LiLa2AgO2Se2 (P-4m2)

This crystal was modelled from LiLa2CuO2S2 (P-4m2) by replacing S by Se, then replacing Cu by Ag.

How was it computed?
Our DFT code relaxed the cell in r2SCAN, with our DFT code's soft PAW datasets, plane waves to 500 eV, Gaussian smearing of 0.02 eV. That geometry also served for the hybrid HSE06 (our DFT code) and MGGAC (VASP). A copy was also relaxed with PBEsol (our DFT code).

Computing times, on virtual CPUs of a shared AMD EPYC server
Method | k-points | One run
r2SCAN (our DFT code) | 6×6×3 | 36 s on 1 CPU
PBEsol (our DFT code) | 6×6×3 | 24 s on 1 CPU
r2SCAN+D3(BJ)-ATM (our DFT code) | 6×6×3 | 22 s on 1 CPU
MGGAC (VASP) | 6×6×3 | not given
HSE06 (our DFT code) | 3×3×2 | 36 s on 1 CPU
HSE06+BSE (VASP) | 7×7×4 | not given
One run is the wall time to compute the 8-atom cell from scratch, at fixed geometry with those k-points, plus any analysis of its bands, orbitals and charges, which differs between methods. The time of a method with +BSE in its name includes its semilocal bands and screening, but not the run whose gap it borrows.

MGGAC is a meta-GGA whose exchange comes from a model hole and depends on the kinetic energy density alone.

Where are the atoms?
The crystal is tetragonal (P-4m2). Its primitive cell in POSCAR format:
LiLa2AgO2Se2
1.0
0 0 4.1196
-4.1196 0 0
0 -9.2316 0
Li O Se Ag La
1 2 2 1 2
Direct
0 0 0
0.5 0.5 0.5
0 0 0.5
0 0.5 0.8162
0.5 0 0.1838
0.5 0.5 0
0 0.5 0.3692
0.5 0 0.6308

La has 4 O at 2.39 Å.

What is known of its stability?
At 0 K, r2SCAN finds no imaginary vibration at the zone centre.

What does the calculation predict?
Property | Method and value
Band gap (eV) | r2SCAN gives 2.50, HSE06 gives 3.00, PBEsol gives 1.97, MGGAC gives 2.98
Formation energy (eV/atom) | r2SCAN gives −2.456, PBEsol gives −2.256
Volume per atom (Å³) | r2SCAN gives 19.58, PBEsol gives 18.80
Mean static permittivity | r2SCAN gives 18.2, PBEsol gives 18.6
Bulk modulus (GPa) | PBEsol gives 71
Harmonic-mean electron mass (m_e) | r2SCAN gives 0.333, PBEsol gives 0.292, MGGAC gives 0.420
Harmonic-mean hole mass (m_e) | r2SCAN gives 0.59, PBEsol gives 0.50, MGGAC gives 0.68
Long-wavelength refractive index | r2SCAN gives 2.44, PBEsol gives 2.62
Shear modulus (GPa) | PBEsol gives 38
Debye temperature from elasticity (K) | PBEsol gives 303

In r2SCAN the gap is direct. Excitons were added by the Bethe-Salpeter equation (HSE06+BSE, in VASP), on r2SCAN bands moved rigidly to the gap of HSE06. The equation's k-mesh and limited bands can put its refractive index 5% off, or 10% near the absorption edge. HSE06's gap is often 1 to 3 eV too narrow in a wide-gap crystal, and about 1 eV in a thin film, which puts the excitons too low by as much, and an index up to 15% too high. In HSE06+BSE, the mean refractive index at 589 nm is 2.69.